Computed properties of Rb2Na2Se3S3 (Cm)

This crystal was built from Rb2K2Se3S3 (Cm; itself made from Rb2S3 by substitution) by replacing K by Na.

PBE: plane-wave DFT (GPAW), gave the structure
HSE06+D3(BJ): hybrid DFT (VASP), at the PBE geometry
PET-MAD-S 1.6: machine-learned potential, relaxed for itself

Computing times, on virtual CPUs of a shared server
Method | k-points | One run
PBE (GPAW) | 4×4×3 | 1.9 min on 2 CPUs
SCAN (GPAW) | 4×4×3 | 4.7 min on 2 CPUs
HSE06+D3(BJ) (VASP) | 2×2×2 | not given
PET-MAD-S 1.6 | n/a | under 1 s on 1 CPU
One run is the wall time to compute the 10-atom cell from scratch, at fixed geometry with those k-points, plus any analysis of its bands, orbitals and charges, which differs between methods.

A machine-learned potential finds that this structure, once disturbed, distorts and gains at least 9 meV per atom. The HSE06+D3(BJ) k-mesh misses a band edge, which was reached by a step of 0.09 eV along the PBE bands. The formation energy's elemental references include the S8 molecule.

data_Rb2Na2Se3S3
_symmetry_space_group_name_H-M 'Cm'
_symmetry_Int_Tables_number 8
_cell_length_a 11.338
_cell_length_b 7.322
_cell_length_c 7.085
_cell_angle_alpha 90
_cell_angle_beta 91.06
_cell_angle_gamma 90
loop_
_atom_site_label
_atom_site_fract_x
_atom_site_fract_y
_atom_site_fract_z
S1 0.369 0.2571 0.8606
S2 0.7982 0 0.9767
Na1 0.4115 0 0.1752
Na2 0.5852 0 0.7031
Se1 0.125 0.2771 0.3589
Se2 0.2134 0 0.4835
Rb1 0.8859 0 0.4534
Rb2 0.1178 0 0.9543

Method | Band gap (eV) | Formation energy (eV/atom) | Volume per atom (Å³) | Bulk modulus (GPa)
PBE | 0.31 | −0.688 | 29.40 | n/a
HSE06+D3(BJ) | 1.16 | n/a | n/a | n/a
PET-MAD-S 1.6 | n/a | −0.848 | 28.48 | 19

In PBE the gap is indirect; the valence edge is mainly Se p and S p; the conduction edge is mainly Se p and S p.

At 0 K, PBE finds it unstable, with imaginary vibration at the zone centre (down to 34i cm⁻¹).